Relaxed structures: SiSSe

Biaxial strain was applied to SiSSe in the (001) plane. Positive strain is tensile. Indices refer to the conventional cell of the ordered crystal (C2/m). The atoms and the rest of the lattice relaxed, so that the only stress is the imposed one.

SiSSe (C2/m), relaxed in vdW-DF3-opt1 (Quantum ESPRESSO) (doubtful: it relaxed to a cell whose proportions differ from the given one's by over 8%):
{"group": "C2/m", "cell": {"a": 10.962, "b": 5.715, "c": 5.729, "beta": 121.29}, "sites": [["S", "4i", 0.1186, 0, 0.9075], ["Se", "4i", 0.1296, 0.5, 0.3531], ["Si", "4g", 0, 0.2442, 0]]}

SiSSe (C2/m), -1.5% biaxial strain in the (001) plane, relaxed in HSE06+D3 (VASP):
{"group": "C2/m", "cell": {"a": 11.655, "b": 5.609, "c": 5.716, "beta": 118.43}, "sites": [["S", "4i", 0.1085, 0, 0.3123], ["Se", "4i", 0.1228, 0.5, 0.906], ["Si", "4g", 0, 0.2443, 0]]}

SiSSe (C2/m), -1.5% biaxial strain in the (001) plane, relaxed in rVV10 (our DFT code):
{"group": "C2/m", "cell": {"a": 11.075, "b": 5.677, "c": 5.683, "beta": 120.34}, "sites": [["S", "4i", 0.1165, 0, 0.3297], ["Se", "4i", 0.1307, 0.5, 0.9032], ["Si", "4g", 0, 0.2442, 0]]}

SiSSe (C2/m), -1.5% biaxial strain in the (001) plane, relaxed in r2SCAN+D3(BJ) (our DFT code):
{"group": "C2/m", "cell": {"a": 11.149, "b": 5.591, "c": 5.671, "beta": 119.91}, "sites": [["S", "4i", 0.1144, 0, 0.3246], ["Se", "4i", 0.1285, 0.5, 0.9058], ["Si", "4g", 0, 0.2443, 0]]}

SiSSe (C2/m), -1.5% biaxial strain in the (001) plane, relaxed in vdW-DF3-opt1 (Quantum ESPRESSO) (doubtful: it relaxed to a cell whose proportions differ from the given one's by over 8%):
{"group": "C2/m", "cell": {"a": 10.837, "b": 5.63, "c": 5.77, "beta": 122.0}, "sites": [["S", "4i", 0.1207, 0, 0.3314], ["Se", "4i", 0.1319, 0.5, 0.9058], ["Si", "4g", 0, 0.2446, 0]]}

SiSSe (C2/m), -3% biaxial strain in the (001) plane, relaxed in HSE06+D3 (VASP):
{"group": "C2/m", "cell": {"a": 11.475, "b": 5.523, "c": 5.731, "beta": 118.32}, "sites": [["S", "4i", 0.1098, 0, 0.3135], ["Se", "4i", 0.1253, 0.5, 0.9048], ["Si", "4g", 0, 0.2447, 0]]}

SiSSe (C2/m), -3% biaxial strain in the (001) plane, relaxed in rVV10 (our DFT code):
{"group": "C2/m", "cell": {"a": 10.907, "b": 5.591, "c": 5.714, "beta": 120.48}, "sites": [["S", "4i", 0.1179, 0, 0.331], ["Se", "4i", 0.133, 0.5, 0.902], ["Si", "4g", 0, 0.2446, 0]]}

SiSSe (C2/m), -3% biaxial strain in the (001) plane, relaxed in r2SCAN+D3(BJ) (our DFT code):
{"group": "C2/m", "cell": {"a": 10.98, "b": 5.506, "c": 5.695, "beta": 120.07}, "sites": [["S", "4i", 0.116, 0, 0.3264], ["Se", "4i", 0.1308, 0.5, 0.9048], ["Si", "4g", 0, 0.2447, 0]]}

SiSSe (C2/m), -3% biaxial strain in the (001) plane, relaxed in vdW-DF3-opt1 (Quantum ESPRESSO) (doubtful: it relaxed to a cell whose proportions differ from the given one's by over 8%):
{"group": "C2/m", "cell": {"a": 10.676, "b": 5.544, "c": 5.791, "beta": 122.14}, "sites": [["S", "4i", 0.1223, 0, 0.3333], ["Se", "4i", 0.1344, 0.5, 0.9052], ["Si", "4g", 0, 0.245, 0]]}

SiSSe (C2/m), -4.5% biaxial strain in the (001) plane, relaxed in HSE06+D3 (VASP) (doubtful: two programs disagree under rVV10):
{"group": "C2/m", "cell": {"a": 11.295, "b": 5.438, "c": 5.739, "beta": 118.12}, "sites": [["S", "4i", 0.111, 0, 0.3147], ["Se", "4i", 0.1279, 0.5, 0.9031], ["Si", "4g", 0, 0.2452, 0]]}

SiSSe (C2/m), -4.5% biaxial strain in the (001) plane, relaxed in rVV10 (our DFT code) (doubtful: two programs disagree under rVV10):
{"group": "C2/m", "cell": {"a": 10.741, "b": 5.504, "c": 5.747, "beta": 120.6}, "sites": [["S", "4i", 0.1194, 0, 0.3322], ["Se", "4i", 0.135, 0.5, 0.9005], ["Si", "4g", 0, 0.2451, 0]]}

SiSSe (C2/m), -4.5% biaxial strain in the (001) plane, relaxed in r2SCAN+D3(BJ) (our DFT code) (doubtful: two programs disagree under rVV10):
{"group": "C2/m", "cell": {"a": 10.811, "b": 5.421, "c": 5.715, "beta": 120.15}, "sites": [["S", "4i", 0.1176, 0, 0.3281], ["Se", "4i", 0.133, 0.5, 0.9033], ["Si", "4g", 0, 0.2451, 0]]}

SiSSe (C2/m), -4.5% biaxial strain in the (001) plane, relaxed in vdW-DF3-opt1 (Quantum ESPRESSO) (doubtful: it relaxed to a cell whose proportions differ from the given one's by over 8%):
{"group": "C2/m", "cell": {"a": 10.515, "b": 5.458, "c": 5.803, "beta": 122.14}, "sites": [["S", "4i", 0.1236, 0, 0.3351], ["Se", "4i", 0.1368, 0.5, 0.9041], ["Si", "4g", 0, 0.2453, 0]]}

SiSSe (C2/m), -4.5% biaxial strain in the (001) plane, other dimensions held, relaxed in HSE06+D3 (VASP):
{"group": "C2/m", "cell": {"a": 11.303, "b": 5.438, "c": 5.643, "beta": 117.37}, "sites": [["S", "4i", 0.11, 0, 0.3169], ["Se", "4i", 0.1281, 0.5, 0.9009], ["Si", "4g", 0, 0.2452, 0]]}

SiSSe (C2/m), -4.5% biaxial strain in the (001) plane, other dimensions held, relaxed in rVV10 (our DFT code):
{"group": "C2/m", "cell": {"a": 10.737, "b": 5.504, "c": 5.566, "beta": 118.77}, "sites": [["S", "4i", 0.116, 0, 0.3351], ["Se", "4i", 0.1363, 0.5, 0.8973], ["Si", "4g", 0, 0.245, 0]]}

SiSSe (C2/m), -4.5% biaxial strain in the (001) plane, other dimensions held, relaxed in r2SCAN+D3(BJ) (our DFT code):
{"group": "C2/m", "cell": {"a": 10.81, "b": 5.421, "c": 5.579, "beta": 118.56}, "sites": [["S", "4i", 0.1145, 0, 0.3295], ["Se", "4i", 0.1339, 0.5, 0.9005], ["Si", "4g", 0, 0.2451, 0]]}

SiSSe (C2/m), -4.5% biaxial strain in the (001) plane, other dimensions held, relaxed in vdW-DF3-opt1 (Quantum ESPRESSO) (doubtful: it relaxed to a cell whose proportions differ from the given one's by over 8%):
{"group": "C2/m", "cell": {"a": 10.502, "b": 5.458, "c": 5.671, "beta": 120.59}, "sites": [["S", "4i", 0.1198, 0, 0.3367], ["Se", "4i", 0.1381, 0.5, 0.902], ["Si", "4g", 0, 0.2452, 0]]}
